Relaxed structures: CaMnSi

Films of CaMnSi with (100) faces were cut to different thicknesses. Each has the bulk's composition, and bare surfaces. The in-plane lattice was held at the bulk's, and all atoms relaxed.

The (100) surface of CaMnSi (P4/nmm), 3.9 Å film, spin-polarized, relaxed in PBE (VASP):
6
Lattice="3.9375 0 0 0 7.7444 0 0 0 14.9676" pbc="T T F"
Ca 0 2.904 6.31
Mn 1.969 7.363 6.717
Si 0 6.023 6.888
Si 1.969 1.722 8.08
Mn 0 0.381 8.25
Ca 1.969 4.841 8.657
